Crystal record: Sn2NF4Cl (Pmmm)

The starting structure is that of TiOF2 (P4_2/mmc), with Ti replaced by Sn and O replaced by equal parts of N and Cl in one ordered arrangement.

Method
We optimised the atoms and lattice with plane-wave PBEsol in VASP, keeping the symmetry. For comparison we relaxed it with the machine-learned potential PET-MAD-S 1.6.

Computing times, on virtual CPUs of a shared server
Method | k-points | One run
PBEsol (VASP) | 7×9×4 | 3.9 min on 1 CPU
r2SCAN (VASP) | 7×9×4 | 3.8 min on 2 CPUs
PET-MAD-S 1.6 | n/a | under 1 s on 1 CPU
One run is the wall time to compute the 8-atom cell from scratch, at fixed geometry with those k-points, plus any analysis of its bands, orbitals and charges, which differs between methods.

A machine-learned potential finds that this structure, once disturbed, distorts and gains at least 157 meV per atom. The density of states is a broadened average over interpolated bands, and can be 20% or more from the value at the Fermi level itself.

Structure
The crystal is orthorhombic, Pmmm (No. 47), with a = 4.011 Å, b = 4.754 Å, c = 8.470 Å. Its sites are N 1d (1/2, 0, 1/2); F 1g (0, 1/2, 1/2), 1b (1/2, 0, 0), 2q (0, 0, 0.243); Cl 1e (0, 1/2, 0); Sn 1a (0, 0, 0), 1c (0, 0, 1/2).

Properties
Property | Method and value
Formation energy (eV/atom) | PBEsol gives −1.232, PET-MAD-S 1.6 gives −1.333
Volume per atom (Å³) | PBEsol gives 20.19, PET-MAD-S 1.6 gives 20.01
Bulk modulus (GPa) | PET-MAD-S 1.6 gives 78
Density of states at E_F (states/eV per atom) | PBEsol gives 0.60
Shear modulus (GPa) | PET-MAD-S 1.6 gives 31

It has no band gap in PBEsol, and the states at the Fermi level are mainly N p.

Stability
At 0 K, PET-MAD-S 1.6 finds it unstable, with imaginary vibration at the zone centre (down to 257i cm⁻¹).